Relaxed structures: SnGe2SSe5

In SnGe2SSe5, every Sn atom was replaced by Zr or Hf. Each began in the structure of SnGe2SSe5, and the atoms and the lattice relaxed within its symmetry.

ZrGe2SSe5 (Cm), relaxed in rev-vdW-DF2 (VASP):
{"group": "Cm", "cell": {"a": 6.366, "b": 11.117, "c": 6.104, "beta": 93.09}, "sites": [["Ge", "4b", 0.168, 0.1638, 0.9763], ["S", "2a", 0.0363, 0, 0.2286], ["Se", "2a", 0.3301, 0, 0.7492], ["Se", "4b", 0.321, 0.3366, 0.7524], ["Se", "4b", 0.4873, 0.18, 0.2508], ["Zr", "2a", 0.181, 0.5, 0.0634]]}

ZrGe2SSe5 (Cm), relaxed in r2SCAN+D3(BJ) (VASP):
{"group": "Cm", "cell": {"a": 6.335, "b": 11.008, "c": 6.202, "beta": 92.1}, "sites": [["Ge", "4b", 0.3338, 0.3356, 0.0187], ["S", "2a", 0.4645, 0.5, 0.7784], ["Se", "2a", 0.1748, 0.5, 0.2415], ["Se", "4b", 0.014, 0.3189, 0.7573], ["Se", "4b", 0.1724, 0.1675, 0.2408], ["Zr", "2a", 0.3202, 0, 0.9465]]}

HfGe2SSe5 (Cm), relaxed in rev-vdW-DF2 (VASP):
{"group": "Cm", "cell": {"a": 6.359, "b": 11.09, "c": 6.04, "beta": 92.5}, "sites": [["Ge", "4b", 0.3345, 0.3357, 0.0164], ["Hf", "2a", 0.3181, 0, 0.9549], ["S", "2a", 0.4732, 0.5, 0.7667], ["Se", "2a", 0.1719, 0.5, 0.2506], ["Se", "4b", 0.0071, 0.3237, 0.7466], ["Se", "4b", 0.1767, 0.1651, 0.251]]}

HfGe2SSe5 (Cm), relaxed in r2SCAN+D3(BJ) (VASP):
{"group": "Cm", "cell": {"a": 6.305, "b": 10.954, "c": 6.213, "beta": 91.7}, "sites": [["Ge", "4b", 0.3351, 0.3354, 0.0118], ["Hf", "2a", 0.3198, 0, 0.9642], ["S", "2a", 0.4735, 0.5, 0.7765], ["Se", "2a", 0.1765, 0.5, 0.2397], ["Se", "4b", 0.0096, 0.3223, 0.757], ["Se", "4b", 0.1704, 0.1689, 0.241]]}
